SrBiCuS2Te (Cmcm)

This crystal was built from SrYCuS2Se (Cmcm) by replacing Y by Bi, then replacing Se by Te.

Structure relaxed by r2SCAN in the program VASP. Also run on that structure: the hybrid HSE06 (VASP). Relaxed separately: PBEsol (GPAW) and the machine-learned potential PET-MAD-S 1.6.

Computing times, on virtual CPUs of a shared Intel Xeon server
Method | k-points | One run
r2SCAN (VASP) | 6×6×2 | not given
r2SCAN (GPAW) | 6×6×2 | 16 min on 8 CPUs
PBEsol (GPAW) | 6×6×2 | 3.1 min on 6 CPUs
r2SCAN-L (VASP) | 6×6×2 | not given
MN15 (VASP) | 4×4×1 | not given
HSE06 (VASP) | 4×4×1 | not given
PET-MAD-S 1.6 | n/a | under 1 s on 1 CPU
One run is the wall time to compute the 12-atom cell from scratch, at fixed geometry with those k-points, plus any analysis of its bands, orbitals and charges, which differs between methods.

Spin-orbit coupling is left out of the properties listed below, though the crystal holds Bi and Te. The formation energy's elemental references include the S8 molecule.

Band gap (eV): r2SCAN gives 0.83, HSE06 gives 1.32, PBEsol gives 0.66
Formation energy (eV/atom): r2SCAN gives −0.912, PBEsol gives −0.801, PET-MAD-S 1.6 gives −0.943
Volume per atom (Å³): r2SCAN gives 26.72, PBEsol gives 25.78, PET-MAD-S 1.6 gives 26.72
Harmonic-mean electron mass (m_e): r2SCAN gives 0.297, PBEsol gives 0.297
Harmonic-mean hole mass (m_e): r2SCAN gives 0.79, PBEsol gives 0.75

In r2SCAN the gap is direct; the valence edge is mainly Cu d and Te p. MN15 typically makes a semiconductor's gap 1.1 eV too wide. The hybrid MN15 in the program VASP disagrees on the band gap, giving 2.74 eV.

At 0 K, PET-MAD-S 1.6 finds almost no stiffness against one strain.

{"space_group": "Cmcm (No. 63)", "abc_angstrom": [4.109, 13.875, 11.248], "angles": [90, 90, 90], "sites": [["S", "8f", 0, 0.3742, 0.0817], ["Cu", "4c", 0, 0.4736, 0.25], ["Te", "4c", 0, 0.0962, 0.25], ["Sr", "4c", 0, 0.2148, 0.75], ["Bi", "4a", 0, 0, 0]]}